Crystal record: Zr3NbCN3 (P4/mmm)

Zr3NbCN3 was modelled from Ti3HfCN3 (P4/mmm; itself made from TiN by substitution) by replacing Ti by Zr, then replacing Hf by Nb.

Our DFT code relaxed the cell in r2SCAN, with our DFT code's soft PAW datasets, plane waves to 500 eV, Gaussian smearing of 0.1 eV. A copy was also relaxed with the hybrid HSE06 (our DFT code), PBEsol (our DFT code) and the machine-learned potential MACE-MPA-0.

Computing times, on virtual CPUs of a shared AMD EPYC server
Method | k-points | One run
r2SCAN (our DFT code) | 8×8×8 | 40 s on 1 CPU
r2SCAN (VASP) | 8×8×8 | not given
PBEsol (our DFT code) | 8×8×8 | 23 s on 1 CPU
MS-PBEl (VASP) | 8×8×8 | not given
r2SCAN (our DFT code, second run) | 8×8×8 | 27 s on 1 CPU
HSE06 (our DFT code) | 7×7×7 | 42 s on 4 CPUs
HSE06 (VASP) | 8×8×8 | not given
MACE-MPA-0 | n/a | under 1 s on 1 CPU
PBEsol+DMFT (w2dynamics) | 10×10×10 | not given
One run is the wall time to compute the 8-atom cell from scratch, at fixed geometry with those k-points, plus any analysis of its bands, orbitals and charges, which differs between methods. HSE06 (VASP) takes its exact exchange from every second k-point along each axis. DMFT's k-points and times are for primitive cells, which can have fewer atoms, and one run covers its bands and all the iterations of its loop.

The formation energy's elemental references include diamond-cubic C. HSE06 tends to make a metal's bands too wide and its moments too large, so a GGA is often nearer to measurement. The density of states is a broadened average over interpolated bands, and can be 20% or more from the value at the Fermi level itself.

Property | r2SCAN | HSE06 | PBEsol | MACE-MPA-0
Formation energy (eV/atom) | −1.570 | −1.492 | −1.543 | −1.416
Volume per atom (Å³) | 11.91 | 11.71 | 11.64 | 12.00
Bulk modulus (GPa) | n/a | 283 | 278 | 271
Density of states at E_F (states/eV per atom) | 0.35 | 0.29 | 0.35 | n/a
Shear modulus (GPa) | n/a | 174 | 178 | 140
Debye temperature from elasticity (K) | n/a | 703 | 709 | 636
Highest phonon at Γ (cm⁻¹) | n/a | 598 | 586 | 443

It has no band gap in r2SCAN, and the states at the Fermi level are mainly Zr d and Nb d. It has none in HSE06 either. Dynamical mean-field theory (PBEsol+DMFT in w2dynamics; U = 3.1 eV and J = 0.48 eV on Nb d; a static U of 6 eV on N p) describes the paramagnet at 600 K. Such results depend on U and J, and some true Mott insulators stay metals. The paramagnet is a Fermi liquid. It has a mass enhancement of 1.1 and no large unscreened d moment.

At 0 K, PBEsol finds no imaginary vibration at the zone centre.

data_Zr3NbCN3
_symmetry_space_group_name_H-M 'P4/mmm'
_symmetry_Int_Tables_number 123
_cell_length_a 4.583
_cell_length_b 4.583
_cell_length_c 4.536
_cell_angle_alpha 90
_cell_angle_beta 90
_cell_angle_gamma 90
loop_
_atom_site_label
_atom_site_fract_x
_atom_site_fract_y
_atom_site_fract_z
C1 0 0 0.5
N1 0.5 0.5 0.5
N2 0 0.5 0
Zr1 0 0.5 0.5
Zr2 0.5 0.5 0
Nb1 0 0 0